Relaxed structures: PrCu2Ge2

Films of PrCu2Ge2 with (100) faces were cut to different thicknesses. Each has the bulk's composition, and bare surfaces. The in-plane lattice was held at the bulk's, and all atoms relaxed.

PrCu2Ge2 (I4/mmm), spin-polarized, relaxed in PBEsol (VASP):
{"group": "I4/mmm", "cell": {"a": 4.08, "c": 10.174}, "sites": [["Cu", "4d", 0, 0.5, 0.25], ["Ge", "4e", 0, 0, 0.3781], ["Pr", "2a", 0, 0, 0]]}

PrCu2Ge2 (I4/mmm), spin-polarized, relaxed in PBEsol+U (our DFT code):
{"group": "I4/mmm", "cell": {"a": 4.105, "c": 10.192}, "sites": [["Cu", "4d", 0, 0.5, 0.25], ["Ge", "4e", 0, 0, 0.3767], ["Pr", "2a", 0, 0, 0]]}

PrCu2Ge2 (I4/mmm), spin-polarized, relaxed in r2SCAN (VASP):
{"group": "I4/mmm", "cell": {"a": 4.158, "c": 10.22}, "sites": [["Cu", "4d", 0, 0.5, 0.25], ["Ge", "4e", 0, 0, 0.377], ["Pr", "2a", 0, 0, 0]]}

The (100) surface of PrCu2Ge2 (I4/mmm), 4.1 Å film, spin-polarized, relaxed in PBEsol (VASP):
10
Lattice="10.1736 0 0 0 4.0802 0 0 0 15.0434" pbc="T T F"
Ge 1.309 2.04 6.325
Ge 8.865 2.04 6.325
Cu 2.536 0 6.671
Cu 7.637 0 6.671
Pr 5.087 2.04 6.782
Pr 0 0 8.261
Cu 2.551 2.04 8.373
Cu 7.623 2.04 8.373
Ge 3.778 0 8.718
Ge 6.395 0 8.718

The (100) surface of PrCu2Ge2 (I4/mmm), 4.1 Å film, spin-polarized, relaxed in PBEsol+U (our DFT code):
10
Lattice="10.1914 0 0 0 4.1058 0 0 0 15.0434" pbc="T T F"
Ge 1.322 2.053 6.35
Ge 8.869 2.053 6.35
Cu 2.525 0 6.653
Cu 7.666 0 6.653
Pr 5.096 2.053 6.753
Pr 0 0 8.29
Cu 2.571 2.053 8.391
Cu 7.621 2.053 8.391
Ge 3.773 0 8.693
Ge 6.418 0 8.693

The (100) surface of PrCu2Ge2 (I4/mmm), 4.1 Å film, spin-polarized, relaxed in r2SCAN (our DFT code):
10
Lattice="10.2601 0 0 0 4.142 0 0 0 15.0434" pbc="T T F"
Ge 1.31 2.071 6.356
Ge 8.95 2.071 6.356
Pr 5.13 2.071 6.641
Cu 2.5 0 6.697
Cu 7.76 0 6.697
Cu 2.63 2.071 8.347
Cu 7.63 2.071 8.347
Pr 0 0 8.402
Ge 3.82 0 8.688
Ge 6.44 0 8.688
